Ge3Pb5C5Sn3 (P3m1)

This crystal was modelled from Ge3Si5C5Sn3 (P3m1; itself made from SiC by substitution) by replacing Si by Pb.

Structure relaxed by rev-vdW-DF2 in the program VASP.

Computing times, on virtual CPUs of a shared server
Method | k-points | Work | Runs | Total CPU time
rev-vdW-DF2 (VASP) | 10×10×1 or 11×11×1 | 4 cells of 16 atoms, relaxed | 27 | 9.1 h
rSCAN (VASP) | 10×10×1 or 11×11×1 | 4 cells of 16 atoms, fixed geometry | 15 | 3.7 h
This crystal was computed as one of a series. A total includes any relaxation, mostly from another method's geometry, and further runs for band edges, spin states, other properties or references, whose cells and meshes can differ.

An atom moved by 1.5 Å as the cell relaxed, so its bonds may not be those that it was built with. A machine-learned potential finds that this structure, once disturbed, distorts and gains at least 70 meV per atom. The formation energy's elemental references include diamond-cubic C. The density of states is a broadened average over interpolated bands, and can be 20% or more from the value at the Fermi level itself.

The crystal is trigonal (P3m1). Its primitive cell in extended XYZ format, in Å:
16
Lattice="3.1301 0 -1.8072 -3.1301 0 -1.8072 0 31.5254 0" pbc="T T T"
C 1.043 11.306 -1.807
C 0 26.376 0
C 1.043 29.508 -1.807
C 1.043 23.47 -1.807
C 0 14.503 0
Pb 1.043 27.226 -1.807
Pb 1.043 21.089 -1.807
Pb -1.043 30.401 -1.807
Pb 0 12.221 0
Pb 0 4.057 0
Ge 0 7.364 0
Ge -1.043 18.045 -1.807
Ge -1.043 1.73 -1.807
Sn 0 24.157 0
Sn 1.043 9.17 -1.807
Sn -1.043 15.288 -1.807

In rev-vdW-DF2 it is unstable against its elements.

Property | rev-vdW-DF2
Formation energy (eV/atom) | 0.930
Volume per atom (Å³) | 22.29
Density of states within 0.4 eV of E_F (states/eV per atom) | 0.31

It has no band gap in rev-vdW-DF2, and the states at the Fermi level are mainly Pb p, Ge p and C p.